CdLa3Y2 (P4/mmm)

This crystal was derived from MgLa3Y2 (P4/mmm) by replacing Mg by Cd.

Method
We optimised the atoms and lattice with plane-wave PBEsol in our DFT code, keeping the symmetry. For comparison we relaxed it with the machine-learned potential SevenNet-0.

Computing times, on virtual CPUs of a shared AMD EPYC server
Method | k-points | One run
PBEsol (our DFT code) | 10×10×3 | 32 s on 1 CPU
r2SCAN (our DFT code) | 10×10×3 | 34 s on 1 CPU
mBEEF (VASP) | 10×10×3 | not given
SevenNet-0 | n/a | under 1 s on 1 CPU
One run is the wall time to compute the 6-atom cell from scratch, at fixed geometry with those k-points, plus any analysis of its bands, orbitals and charges, which differs between methods.

PBEsol: This metal's shear constants change too much with the k-mesh or smearing to give. The plasma energy is the unscreened one, from the bands' slopes on the Fermi surface, which was sampled on a fine grid of its own, and not on the k-mesh. It is not the plasmon's energy, which is shifted by transitions between bands. Among metals that have been measured, Drude fits to optical data mostly come within 10% of such values for simple and noble metals. They are up to about 40% lower for transition metals and their compounds, and lower still for strongly correlated ones. The mean over directions is a root mean square, and can be far from the value in any one direction: here the values in the basal plane and along c differ by a factor of up to 1.6. The product ρλ of resistivity and mean free path follows from the Fermi surface alone, which was sampled on a fine grid of its own, and not on the k-mesh. It assumes one mean free path λ for all electrons, and gives neither ρ nor λ by itself. The smaller it is, the less resistivity a thin film's or wire's surfaces add. As a guide to real films it is rough: among metals that have been measured, fits to resistivity against thickness match it for some, and are larger for most, at times tenfold. The mean over directions is a harmonic one, and can be far from the value in any one direction: here the values in the basal plane and along c differ by a factor of up to 2.3.

Structure
The crystal is tetragonal (P4/mmm). Its primitive cell in fractional coordinates:
a, b, c = 3.675, 3.675, 14.075 Å; α, β, γ = 90°, 90°, 90°
Cd 0.5 0.5 0.5
Y 0.5 0.5 0.1718
Y 0.5 0.5 0.8282
La 0 0 0
La 0 0 0.3522
La 0 0 0.6478

Stability
At 0 K, r2SCAN in our DFT code finds no imaginary vibration at the zone centre.

Properties
Method | Formation energy (eV/atom) | Volume per atom (Å³) | Drude plasma energy (mean over directions), in eV | Resistivity times mean free path, ρλ (mean over directions), in 10⁻¹⁶ Ω m²
PBEsol | −0.068 | 31.69 | 3.25 | 16.1
SevenNet-0 | −0.089 | 33.89 | n/a | n/a

It has no band gap in PBEsol, and the states at the Fermi level are mainly La d and Y d. The hybrid HSE06 in our DFT code has no result, as it relaxes the parent to another structure. The hybrid HSE12s in our DFT code has no result, as it relaxes the parent to another structure.